Relaxed structures: Fe2Co2PtNi

In Fe2Co2PtNi, every Pt atom was replaced by Mn or Pd. Each began in the structure of Fe2Co2PtNi, and the atoms and the lattice relaxed within its symmetry.

Fe2Co2MnNi (P4/mmm), held on the lattice of Fe2Co2PtNi, spin-polarized, relaxed in PBE (Quantum ESPRESSO):
{"group": "P4/mmm", "cell": {"a": 2.883, "c": 8.798}, "sites": [["Co", "2h", 0.5, 0.5, 0.1752], ["Fe", "2g", 0, 0, 0.3313], ["Mn", "1a", 0, 0, 0], ["Ni", "1d", 0.5, 0.5, 0.5]]}
